Relaxed structures: Ca2SiS4

In Ca2SiS4, one Ca atom in 8 was replaced by Na, Y or Ag. All runs used one cell of 28 atoms, in which the atoms and the lattice relaxed.

Ca2SiS4 (Fddd), relaxed in r2SCAN:
{"group": "Fddd", "origin": 2, "cell": {"a": 7.458, "b": 12.036, "c": 15.101}, "sites": [["Ca", "16f", 0.125, 0.323, 0.125], ["S", "32h", 0.0384, 0.2646, 0.9498], ["Si", "8b", 0.125, 0.125, 0.625]]}

Ca2SiS4 (Fddd), relaxed in PBEsol:
{"group": "Fddd", "origin": 2, "cell": {"a": 7.38, "b": 11.913, "c": 14.996}, "sites": [["Ca", "16f", 0.125, 0.3226, 0.125], ["S", "32h", 0.0397, 0.2629, 0.9504], ["Si", "8b", 0.125, 0.125, 0.625]]}

Ca2SiS4 (Fddd), relaxed in HISS:
{"group": "Fddd", "origin": 2, "cell": {"a": 7.436, "b": 12.018, "c": 15.08}, "sites": [["Ca", "16f", 0.125, 0.3227, 0.125], ["S", "32h", 0.0379, 0.2651, 0.9494], ["Si", "8b", 0.125, 0.125, 0.625]]}

Na substituting for Ca in Ca2SiS4 (Fddd), 1 in 8, spin-polarized, relaxed in r2SCAN:
28
Lattice="-7.4108 0 0.0294 0.0298 -6.0288 -7.5846 -0.0298 -6.0288 7.5846" pbc="T T T"
S -0.688 -4.312 -4.98
S -6.772 -7.756 -4.897
Ca -1.838 -6.601 -3.785
Na -5.543 -5.292 -3.77
S -4.314 -7.756 -2.643
S -2.988 -4.312 -2.589
S -2.491 -10.734 -1.132
S -1.232 -7.357 -1.112
S -6.182 -4.713 -1.089
S -4.909 -1.344 -1.113
Si -3.714 -12.05 0.016
Ca -7.404 -9.694 0.02
Si -7.402 -6.021 0.028
Ca -3.712 -3.665 0.024
Ca -7.407 -2.393 -0.007
Ca -3.709 -8.422 0.051
S -4.934 -10.742 1.133
S -1.215 -4.705 1.147
S -2.474 -1.328 1.127
S -6.207 -7.373 1.157
S -3.109 -7.691 2.703
S -4.361 -4.364 2.679
Si -1.868 -9.037 3.8
Ca -5.573 -6.7 3.814
Ca -1.868 -5.385 3.8
Si -5.573 -3.033 3.814
S -0.626 -7.691 4.896
S -6.785 -4.364 4.949

Na substituting for Ca in Ca2SiS4 (Fddd), 1 in 8, spin-polarized, relaxed in PBEsol:
28
Lattice="-7.3269 0 0.0286 0.0289 -5.9681 -7.5357 -0.0289 -5.9681 7.5357" pbc="T T T"
S -0.672 -4.291 -4.96
S -6.715 -7.659 -4.879
Ca -1.817 -6.55 -3.761
Na -5.481 -5.248 -3.746
S -4.246 -7.659 -2.614
S -2.962 -4.291 -2.561
S -2.45 -10.608 -1.135
S -1.225 -7.302 -1.115
S -6.102 -4.642 -1.089
S -4.866 -1.35 -1.116
Si -3.673 -11.928 0.014
Ca -7.32 -9.602 0.015
Ca -3.666 -8.33 0.043
Si -7.317 -5.96 0.029
Ca -3.67 -3.634 0.028
Ca -7.325 -2.362 0
S -4.889 -10.61 1.132
S -1.213 -4.64 1.149
S -2.439 -1.334 1.129
S -6.124 -7.318 1.158
S -3.081 -7.594 2.675
S -4.303 -4.338 2.654
Si -1.846 -8.948 3.775
Ca -5.51 -6.631 3.789
Ca -1.846 -5.32 3.775
Si -5.51 -2.993 3.789
S -0.611 -7.594 4.875
S -6.716 -4.338 4.925

Na substituting for Ca in Ca2SiS4 (Fddd), 1 in 8, spin-polarized, relaxed in HSE06:
28
Lattice="-7.4057 0 0.1089 0.1113 -6.0666 -7.5781 -0.1113 -6.0666 7.5781" pbc="T T T"
S -0.663 -4.32 -4.982
S -6.644 -7.781 -4.72
Ca -1.796 -6.556 -3.762
Na -5.499 -5.094 -3.707
S -4.354 -7.781 -2.695
S -2.928 -4.32 -2.541
S -2.536 -10.779 -1.142
S -1.296 -7.387 -1.087
S -6.183 -4.77 -1.016
S -4.879 -1.377 -1.042
Ca -0.034 -9.74 -0.01
Si -0.01 -6.058 0.003
Si -3.692 -12.125 0.052
Ca -3.75 -8.506 0.113
Ca -3.668 -3.674 0.065
Ca -7.358 -2.439 0.05
S -2.407 -1.32 1.142
S -4.926 -10.836 1.179
S -6.229 -7.444 1.205
S -1.167 -4.713 1.196
S -3.157 -7.748 2.735
S -4.415 -4.45 2.695
Si -1.907 -9.091 3.816
Ca -1.907 -5.465 3.816
Ca -5.61 -6.773 3.871
Si -5.61 -3.184 3.871
S -0.657 -7.748 4.897
S -6.805 -4.45 5.046

Na substituting for Ca in Ca2SiS4 (Fddd), 1 in 8, spin-polarized, relaxed in HISS:
28
Lattice="-7.3807 0 0.1164 0.1189 -6.0532 -7.5564 -0.1189 -6.0532 7.5564" pbc="T T T"
S -0.659 -4.303 -4.964
S -6.587 -7.748 -4.675
Ca -1.786 -6.538 -3.749
Na -5.476 -5.058 -3.691
S -4.365 -7.748 -2.706
S -2.913 -4.303 -2.534
S -2.535 -10.762 -1.137
S -1.295 -7.366 -1.082
S -6.168 -4.766 -1.005
S -4.86 -1.372 -1.028
Ca -0.036 -9.726 -0.009
Si -0.013 -6.048 0.001
Si -3.677 -12.101 0.057
Ca -3.74 -8.484 0.113
Ca -3.654 -3.672 0.067
Ca -7.331 -2.431 0.062
S -2.395 -1.313 1.14
S -4.903 -10.819 1.18
S -6.211 -7.426 1.203
S -1.155 -4.709 1.195
S -3.147 -7.737 2.73
S -4.41 -4.443 2.692
Si -1.905 -9.07 3.807
Ca -1.905 -5.454 3.807
Ca -5.595 -6.775 3.866
Si -5.595 -3.193 3.866
S -0.663 -7.737 4.885
S -6.78 -4.443 5.04

Y substituting for Ca in Ca2SiS4 (Fddd), 1 in 8, spin-polarized, relaxed in r2SCAN:
28
Lattice="-7.4955 0 -0.0043 -0.0044 -5.9852 -7.5052 0.0044 -5.9852 7.5052" pbc="T T T"
Si -3.743 -5.996 -7.488
S -6.825 -7.601 -4.854
S -0.598 -4.341 -4.807
Ca -1.876 -6.618 -3.754
Y -5.624 -5.36 -3.756
S -4.423 -7.601 -2.658
S -3.154 -4.341 -2.7
S -6.315 -4.643 -1.19
S -2.556 -10.62 -1.114
S -1.24 -7.327 -1.129
S -4.969 -1.339 -1.1
Ca -0.019 -9.619 0.025
Ca -3.764 -8.324 -0.008
Si -0.01 -5.996 -0.02
Ca -3.729 -3.634 -0.027
Ca -7.48 -2.339 0.002
S -6.274 -7.324 1.093
S -1.192 -4.634 1.112
S -2.507 -1.342 1.126
S -4.929 -10.628 1.184
S -3.047 -7.625 2.588
S -4.411 -4.344 2.613
Ca -5.619 -6.704 3.749
Si -5.619 -3.018 3.749
Si -1.872 -8.956 3.752
Ca -1.872 -5.342 3.752
S -0.696 -7.625 4.915
S -6.828 -4.344 4.886

Y substituting for Ca in Ca2SiS4 (Fddd), 1 in 8, spin-polarized, relaxed in PBEsol:
28
Lattice="-7.404 0 -0.0008 -0.0008 -5.9424 -7.4442 0.0008 -5.9424 7.4442" pbc="T T T"
Si -3.691 -5.956 -7.425
S -6.741 -7.527 -4.827
S -0.557 -4.33 -4.759
Ca -1.851 -6.575 -3.722
Y -5.553 -5.347 -3.723
S -3.146 -4.33 -2.686
S -4.366 -7.527 -2.618
S -6.221 -4.596 -1.186
S -2.515 -10.521 -1.108
S -1.232 -7.304 -1.128
S -4.917 -1.35 -1.103
Ca -0.015 -9.564 0.03
Ca -3.715 -8.26 0
Si -0.012 -5.956 -0.019
Ca -3.687 -3.622 -0.031
Ca -7.391 -2.318 -0.001
S -6.189 -7.292 1.102
S -1.187 -4.579 1.108
S -2.47 -1.362 1.128
S -4.885 -10.538 1.185
S -3.03 -7.539 2.567
S -4.341 -4.331 2.587
Si -1.851 -8.886 3.722
Ca -5.553 -6.61 3.722
Ca -1.851 -5.293 3.722
Si -5.553 -3 3.722
S -0.671 -7.539 4.877
S -6.764 -4.331 4.856

Ag substituting for Ca in Ca2SiS4 (Fddd), 1 in 8, spin-polarized, relaxed in r2SCAN (doubtful: the result may have an error that comes from the set-up or the analysis):
28
Lattice="-7.4452 -0.0724 0.0317 -0.0266 -6.0515 -7.5732 -0.0909 -5.9506 7.4923" pbc="T T T"
S -6.963 -7.83 -4.917
S -0.617 -4.4 -4.879
Ca -2.145 -6.54 -3.838
Si -1.787 -3.019 -3.732
Ag -6.256 -5.838 -3.517
S -4.613 -7.647 -2.688
S -2.99 -4.249 -2.546
S -2.631 -10.672 -1.228
S -1.308 -7.341 -1.21
S -6.252 -4.777 -1.228
S -4.957 -1.337 -1.078
Si -3.853 -11.984 -0.051
Si -7.501 -6.087 -0.076
Ca -7.448 -2.425 -0.074
Ca -7.5 -9.731 -0.018
Ca -3.826 -8.439 -0.001
Ca -3.704 -3.608 0.006
S -6.299 -7.41 1.073
S -1.171 -4.643 1.077
S -2.442 -1.319 1.078
S -5.003 -10.73 1.178
S -3.049 -7.648 2.562
S -4.391 -4.33 2.64
Ca -5.564 -6.743 3.715
Ca -1.861 -5.337 3.72
Si -5.666 -3.075 3.77
S -0.613 -7.602 4.778
S -6.81 -4.424 4.914

Ag substituting for Ca in Ca2SiS4 (Fddd), 1 in 8, spin-polarized, relaxed in PBEsol (doubtful: the result may have an error that comes from the set-up or the analysis):
28
Lattice="-7.358 -0.0685 0.0346 -0.0205 -5.9887 -7.5195 -0.0904 -5.8832 7.4349" pbc="T T T"
S -6.914 -7.743 -4.872
S -0.577 -4.368 -4.838
Ca -2.117 -6.476 -3.815
Si -1.762 -2.986 -3.702
Ag -6.19 -5.778 -3.492
S -4.555 -7.53 -2.659
S -2.991 -4.219 -2.537
S -2.593 -10.526 -1.235
S -1.308 -7.282 -1.215
S -6.166 -4.707 -1.243
S -4.901 -1.342 -1.079
Si -3.804 -11.846 -0.052
Si -7.412 -6.017 -0.085
Ca -7.346 -2.387 -0.067
Ca -7.422 -9.631 -0.017
Ca -3.789 -8.337 -0.007
Ca -3.65 -3.575 0.005
S -6.224 -7.349 1.074
S -1.155 -4.566 1.074
S -2.393 -1.313 1.074
S -4.954 -10.599 1.191
S -2.999 -7.535 2.517
S -4.329 -4.3 2.61
Ca -5.485 -6.681 3.683
Ca -1.827 -5.26 3.69
Si -5.599 -3.043 3.754
S -0.598 -7.493 4.759
S -6.718 -4.412 4.907

Ag substituting for Ca in Ca2SiS4 (Fddd), 1 in 8, spin-polarized, relaxed in HSE06 (doubtful: the result may have an error that comes from the set-up or the analysis):
28
Lattice="-7.4567 -0.0843 0.0429 -0.025 -6.0515 -7.5848 -0.1115 -5.9631 7.514" pbc="T T T"
S -6.979 -7.837 -4.904
S -0.617 -4.414 -4.878
Ca -2.177 -6.536 -3.838
Si -1.773 -3.022 -3.733
Ag -6.302 -5.876 -3.48
S -4.647 -7.661 -2.683
S -2.967 -4.243 -2.531
S -2.646 -10.691 -1.222
S -1.325 -7.345 -1.196
S -6.272 -4.803 -1.203
S -4.961 -1.346 -1.076
Si -3.873 -12 -0.051
Si -0.07 -6.02 -0.096
Ca -7.466 -2.44 -0.069
Ca -7.525 -9.753 0
Ca -3.844 -8.456 0.014
Ca -3.709 -3.609 0.019
S -6.326 -7.432 1.091
S -1.177 -4.643 1.088
S -2.449 -1.317 1.081
S -5.027 -10.741 1.164
S -3.063 -7.668 2.585
S -4.413 -4.34 2.656
Ca -5.581 -6.76 3.733
Ca -1.874 -5.355 3.731
Si -5.692 -3.095 3.787
S -0.616 -7.615 4.787
S -6.836 -4.442 4.928

Ag substituting for Ca in Ca2SiS4 (Fddd), 1 in 8, spin-polarized, relaxed in HISS (doubtful: the result may have an error that comes from the set-up or the analysis):
28
Lattice="-7.4311 -0.0826 0.0412 -0.0253 -6.0357 -7.5677 -0.1086 -5.9367 7.4883" pbc="T T T"
S -6.947 -7.81 -4.892
S -0.614 -4.399 -4.86
Ca -2.179 -6.52 -3.836
Si -1.769 -3.015 -3.728
Ag -6.271 -5.852 -3.483
S -4.638 -7.638 -2.684
S -2.969 -4.225 -2.539
S -2.642 -10.655 -1.224
S -1.314 -7.313 -1.2
S -6.25 -4.788 -1.207
S -4.942 -1.334 -1.068
Si -3.857 -11.959 -0.057
Si -0.067 -5.997 -0.103
Ca -7.436 -2.424 -0.067
Ca -7.499 -9.725 -0.003
Ca -3.827 -8.417 0.008
Ca -3.698 -3.607 0.012
S -6.305 -7.398 1.078
S -1.171 -4.631 1.075
S -2.441 -1.31 1.073
S -5 -10.709 1.159
S -3.043 -7.64 2.569
S -4.4 -4.315 2.648
Ca -5.559 -6.746 3.717
Ca -1.866 -5.325 3.716
Si -5.672 -3.081 3.774
S -0.62 -7.592 4.769
S -6.808 -4.418 4.911
